Ca2BiI (R-3m)

The starting structure is a calculated one from the Alexandria database (agm002203171).

Method
The geometry is from HSE06 (our DFT code, 420 eV cutoff) under symmetry constraints. Single-point runs followed with the hybrid HISS+SOC (our DFT code) and RPA@r2SCAN (VASP). Values from r2SCAN (our DFT code) follow a separate relaxation.

Computing times, on virtual CPUs of a shared Intel Xeon server
Method | k-points | One run
HSE06 (our DFT code) | 8×8×8 | 1.7 min on 8 CPUs
HSE06 (VASP) | 4×4×4 | not given
r2SCAN (our DFT code) | 8×8×8 | 2.5 min on 1 CPU
r2SCAN+D3(BJ) (GPAW) | 8×8×8 | not given
MS0 (VASP) | 8×8×8 | not given
HISS+SOC (our DFT code) | 5×5×5 | 4.7 min on 6 CPUs
RPA@r2SCAN (VASP) | n/a | not given
One run is the wall time to compute the 4-atom cell from scratch, at fixed geometry with those k-points, plus any analysis of its bands, orbitals and charges, which differs between methods. Semilocal runs correct the energies, forces and stresses of HSE06 (VASP) for a coarse k-mesh, and a single run's time leaves them out. The RPA's time for a cell covers about twenty starts of its program, on the primitive cell and several k-meshes, which count as one run.

The formation energy's elemental references include the I2 molecule. The RPA's numerical error is about 5 meV per atom in a crystal with a clear gap and 15 in one without, or at times three times that, so it doesn't resolve smaller differences. HISS is a doubly range-separated hybrid on PBE, with exact exchange only at middle range.

Structure
{"space_group": "R-3m (No. 166, hexagonal axes)", "abc_angstrom": [4.701, 4.701, 22.725], "angles": [90, 90, 120], "sites": [["Ca", "6c", 0, 0, 0.2641], ["I", "3b", 0, 0, 0.5], ["Bi", "3a", 0, 0, 0]]}

Stability
At 0 K, PBEsol in the program VASP finds no imaginary vibration at the zone centre.

Properties
Property | Method and value
Band gap (eV) | HSE06 gives 1.71, r2SCAN gives 1.39, HISS+SOC gives 1.29
Formation energy (eV/atom) | HSE06 gives −1.317, r2SCAN gives −1.420, RPA@r2SCAN gives −1.346
Volume per atom (Å³) | HSE06 gives 36.24, r2SCAN gives 35.95
Harmonic-mean electron mass (m_e) | r2SCAN gives 0.410
Harmonic-mean hole mass (m_e) | r2SCAN gives 0.43

In HSE06 the gap is direct; the valence edge is mainly Bi p and Ca d; the conduction edge is mainly I s, Bi s and Ca s.